Relaxed structures: Ge3N4

One point defect at a time was put into Ge3N4: Ge vacancy (6-fold site); Ge vacancy (4-fold site). The perfect cell has 28 atoms. Its lattice was held, and the atoms relaxed.

A neutral Ge vacancy (6-fold site) in Ge3N4 (Fd-3m), 28-atom cell, spin-polarized, relaxed in PBEsol (VASP):
{"group": "P2/m", "cell": {"a": 5.819, "b": 5.819, "c": 8.23, "beta": 90.0}, "sites": [["Ge", "1b", 0, 0.5, 0], ["Ge", "1c", 0, 0, 0.5], ["Ge", "1e", 0.5, 0.5, 0], ["Ge", "2m", 0.2469, 0, 0.8757], ["Ge", "2n", 0.239, 0.5, 0.6289], ["Ge", "4o", 0.2641, 0.2461, 0.2567], ["N", "2m", 0.0218, 0, 0.2581], ["N", "2m", 0.4866, 0, 0.2484], ["N", "2n", 0.0227, 0.5, 0.2377], ["N", "2n", 0.489, 0.5, 0.244], ["N", "4o", 0.2256, 0.2472, 0.4922], ["N", "4o", 0.2503, 0.2668, 0.0084]]}
